Relaxed structures: SnSe2

Hydrostatic pressure was applied to SnSe2. The atoms and the lattice relaxed at each pressure.

SnSe2 (P-3m1), at 1 GPa, relaxed in PBE+D3(BJ) (VASP):
{"group": "P-3m1", "cell": {"a": 3.827, "c": 5.871}, "sites": [["Se", "2d", "1/3", "2/3", 0.2713], ["Sn", "1a", 0, 0, 0]]}

SnSe2 (P-3m1), at 4 GPa, relaxed in PBE+D3(BJ) (VASP) (doubtful):
{"group": "P-3m1", "cell": {"a": 3.792, "c": 5.615}, "sites": [["Se", "2d", "1/3", "2/3", 0.2831], ["Sn", "1a", 0, 0, 0]]}
